Relaxed structures: MgHg3Se2Te2

In MgHg3Se2Te2, every Hg atom was replaced by Zn or Pb. Each began in the structure of MgHg3Se2Te2, and the atoms and the lattice relaxed within its symmetry.

MgPb3Se2Te2 (Cmm2), relaxed in PBEsol (VASP):
{"group": "Cmm2", "cell": {"a": 8.839, "b": 11.996, "c": 4.573}, "sites": [["Mg", "2b", 0, 0.5, 0.5565], ["Pb", "2a", 0, 0, 0.3882], ["Pb", "4c", 0.25, 0.25, 0.85], ["Se", "4d", 0.24, 0, 0.8344], ["Te", "4e", 0, 0.2737, 0.3432]]}

MgPb3Se2Te2 (Cmm2), held on the lattice of MgHg3Se2Te2, relaxed in r2SCAN (VASP):
{"group": "Cmm2", "cell": {"a": 8.973, "b": 8.984, "c": 6.31}, "sites": [["Mg", "2b", 0, 0.5, 0.3779], ["Pb", "2a", 0, 0, 0.5812], ["Pb", "4c", 0.25, 0.25, 0.0134], ["Se", "4e", 0, 0.2312, 0.2878], ["Te", "4d", 0.1851, 0.5, 0.7193]]}

MgPb3Se2Te2 (Cmm2), held on the lattice of MgHg3Se2Te2, relaxed in PBEsol (VASP):
{"group": "Cmm2", "cell": {"a": 8.885, "b": 8.932, "c": 6.277}, "sites": [["Mg", "2b", 0, 0.5, 0.3334], ["Pb", "2a", 0, 0, 0.626], ["Pb", "4c", 0.25, 0.25, 0.0129], ["Se", "4e", 0, 0.2164, 0.2999], ["Te", "4d", 0.1733, 0.5, 0.7075]]}
